Relaxed structures: AlN

In AlN, a fraction x of the Al atoms was replaced by Ga. Every composition used one cell of 8 atoms with 4 of these sites, and the atoms and the lattice relaxed.

AlN (Fm-3m), relaxed in r2SCAN (GPAW):
{"group": "Fm-3m", "cell": {"a": 4.045}, "sites": [["Al", "4b", 0, 0, 0.5], ["N", "4a", 0, 0, 0]]}

Al3GaN4 (Pm-3m), relaxed in PBEsol (VASP):
{"group": "Pm-3m", "cell": {"a": 4.095}, "sites": [["Al", "3d", 0, 0, 0.5], ["Ga", "1b", 0.5, 0.5, 0.5], ["N", "1a", 0, 0, 0], ["N", "3c", 0, 0.5, 0.5]]}

Al3GaN4 (Pm-3m), relaxed in LDA (Quantum ESPRESSO):
{"group": "Pm-3m", "cell": {"a": 4.065}, "sites": [["Al", "3d", 0, 0, 0.5], ["Ga", "1b", 0.5, 0.5, 0.5], ["N", "1a", 0, 0, 0], ["N", "3c", 0, 0.5, 0.5]]}

AlGaN2 (P4/mmm), relaxed in r2SCAN (GPAW):
{"group": "P4/mmm", "cell": {"a": 2.933, "c": 4.153}, "sites": [["Al", "1c", 0.5, 0.5, 0], ["Ga", "1b", 0, 0, 0.5], ["N", "1a", 0, 0, 0], ["N", "1d", 0.5, 0.5, 0.5]]}

AlGa3N4 (Pm-3m), relaxed in PBEsol (VASP):
{"group": "Pm-3m", "cell": {"a": 4.183}, "sites": [["Al", "1a", 0, 0, 0], ["Ga", "3c", 0, 0.5, 0.5], ["N", "1b", 0.5, 0.5, 0.5], ["N", "3d", 0, 0, 0.5]]}

AlGa3N4 (Pm-3m), relaxed in LDA (Quantum ESPRESSO):
{"group": "Pm-3m", "cell": {"a": 4.148}, "sites": [["Al", "1a", 0, 0, 0], ["Ga", "3c", 0, 0.5, 0.5], ["N", "1b", 0.5, 0.5, 0.5], ["N", "3d", 0, 0, 0.5]]}
